Relaxed structures: BeSiSb2

In BeSiSb2, every Sb atom was replaced by P or As. Each began in the structure of BeSiSb2, and the atoms and the lattice relaxed within its symmetry.

BeSiSb2 (Amm2), relaxed in revTPSS (VASP):
{"group": "Amm2", "cell": {"a": 8.252, "b": 8.199, "c": 11.578}, "sites": [["Be", "4c", 0.2438, 0, 0.9919], ["Be", "4d", 0, 0.2355, 0.7575], ["Sb", "2a", 0, 0, 0.3596], ["Sb", "2a", 0, 0, 0.8799], ["Sb", "2b", 0.5, 0, 0.3716], ["Sb", "2b", 0.5, 0, 0.8923], ["Sb", "8f", 0.2334, 0.232, 0.1253], ["Si", "4c", 0.2415, 0, 0.5058], ["Si", "4e", 0.5, 0.2342, 0.7424]]}

BeSiSb2 (Amm2), relaxed in MS1 (VASP):
{"group": "Amm2", "cell": {"a": 8.266, "b": 8.227, "c": 11.626}, "sites": [["Be", "4c", 0.2441, 0, 0.9921], ["Be", "4d", 0, 0.2363, 0.7572], ["Sb", "2a", 0, 0, 0.36], ["Sb", "2a", 0, 0, 0.879], ["Sb", "2b", 0.5, 0, 0.3727], ["Sb", "2b", 0.5, 0, 0.8912], ["Sb", "8f", 0.2342, 0.2323, 0.1251], ["Si", "4c", 0.2413, 0, 0.5057], ["Si", "4e", 0.5, 0.2364, 0.7433]]}

BeSiSb2 (Amm2), relaxed in HSEsol (VASP):
{"group": "Amm2", "cell": {"a": 8.157, "b": 8.153, "c": 11.495}, "sites": [["Be", "4c", 0.2437, 0, 0.992], ["Be", "4d", 0, 0.236, 0.7577], ["Sb", "2a", 0, 0, 0.36], ["Sb", "2a", 0, 0, 0.8786], ["Sb", "2b", 0.5, 0, 0.3725], ["Sb", "2b", 0.5, 0, 0.8913], ["Sb", "8f", 0.2341, 0.2323, 0.1248], ["Si", "4c", 0.2412, 0, 0.5063], ["Si", "4e", 0.5, 0.2354, 0.7431]]}

BeSiP2 (Amm2), relaxed in PBEsol (VASP):
{"group": "Amm2", "cell": {"a": 7.21, "b": 7.196, "c": 10.168}, "sites": [["Be", "4c", 0.2422, 0, 0.9918], ["Be", "4d", 0, 0.2353, 0.7579], ["P", "2a", 0, 0, 0.3638], ["P", "2a", 0, 0, 0.8786], ["P", "2b", 0.5, 0, 0.3728], ["P", "2b", 0.5, 0, 0.8873], ["P", "8f", 0.2382, 0.2358, 0.1247], ["Si", "4c", 0.2394, 0, 0.5074], ["Si", "4e", 0.5, 0.2343, 0.7424]]}

BeSiP2 (Amm2), relaxed in HSE06 (VASP):
{"group": "Amm2", "cell": {"a": 7.21, "b": 7.213, "c": 10.183}, "sites": [["Be", "4c", 0.2418, 0, 0.9917], ["Be", "4d", 0, 0.2351, 0.7586], ["P", "2a", 0, 0, 0.3656], ["P", "2a", 0, 0, 0.8779], ["P", "2b", 0.5, 0, 0.3728], ["P", "2b", 0.5, 0, 0.8853], ["P", "8f", 0.2398, 0.2375, 0.1245], ["Si", "4c", 0.2398, 0, 0.5073], ["Si", "4e", 0.5, 0.2352, 0.7427]]}

BeSiAs2 (Amm2), relaxed in PBEsol (VASP):
{"group": "Amm2", "cell": {"a": 7.551, "b": 7.519, "c": 10.622}, "sites": [["As", "2a", 0, 0, 0.3614], ["As", "2a", 0, 0, 0.8795], ["As", "2b", 0.5, 0, 0.3727], ["As", "2b", 0.5, 0, 0.8899], ["As", "8f", 0.2355, 0.2338, 0.1249], ["Be", "4c", 0.242, 0, 0.991], ["Be", "4d", 0, 0.2339, 0.7584], ["Si", "4c", 0.2393, 0, 0.507], ["Si", "4e", 0.5, 0.2336, 0.7421]]}

BeSiAs2 (Amm2), relaxed in revTPSS (VASP):
{"group": "Amm2", "cell": {"a": 7.562, "b": 7.55, "c": 10.65}, "sites": [["As", "2a", 0, 0, 0.3629], ["As", "2a", 0, 0, 0.8789], ["As", "2b", 0.5, 0, 0.3723], ["As", "2b", 0.5, 0, 0.8886], ["As", "8f", 0.2367, 0.2348, 0.1248], ["Be", "4c", 0.2416, 0, 0.9906], ["Be", "4d", 0, 0.2336, 0.7592], ["Si", "4c", 0.24, 0, 0.5074], ["Si", "4e", 0.5, 0.2335, 0.742]]}

BeSiAs2 (Amm2), relaxed in MS1 (VASP):
{"group": "Amm2", "cell": {"a": 7.573, "b": 7.568, "c": 10.671}, "sites": [["As", "2a", 0, 0, 0.363], ["As", "2a", 0, 0, 0.8782], ["As", "2b", 0.5, 0, 0.3727], ["As", "2b", 0.5, 0, 0.888], ["As", "8f", 0.2372, 0.2354, 0.1246], ["Be", "4c", 0.242, 0, 0.9913], ["Be", "4d", 0, 0.2347, 0.7589], ["Si", "4c", 0.2402, 0, 0.5068], ["Si", "4e", 0.5, 0.2354, 0.7428]]}

BeSiAs2 (Amm2), relaxed in HSEsol (VASP):
{"group": "Amm2", "cell": {"a": 7.492, "b": 7.49, "c": 10.568}, "sites": [["As", "2a", 0, 0, 0.3629], ["As", "2a", 0, 0, 0.8782], ["As", "2b", 0.5, 0, 0.3729], ["As", "2b", 0.5, 0, 0.8879], ["As", "8f", 0.237, 0.2349, 0.1247], ["Be", "4c", 0.2417, 0, 0.991], ["Be", "4d", 0, 0.2343, 0.759], ["Si", "4c", 0.2396, 0, 0.5072], ["Si", "4e", 0.5, 0.2349, 0.7425]]}

BeSiAs2 (Amm2), relaxed in HSE06 (VASP):
{"group": "Amm2", "cell": {"a": 7.534, "b": 7.533, "c": 10.63}, "sites": [["As", "2a", 0, 0, 0.3633], ["As", "2a", 0, 0, 0.8781], ["As", "2b", 0.5, 0, 0.3728], ["As", "2b", 0.5, 0, 0.8876], ["As", "8f", 0.2372, 0.2353, 0.1246], ["Be", "4c", 0.2416, 0, 0.9908], ["Be", "4d", 0, 0.2341, 0.7592], ["Si", "4c", 0.2398, 0, 0.5072], ["Si", "4e", 0.5, 0.235, 0.7425]]}
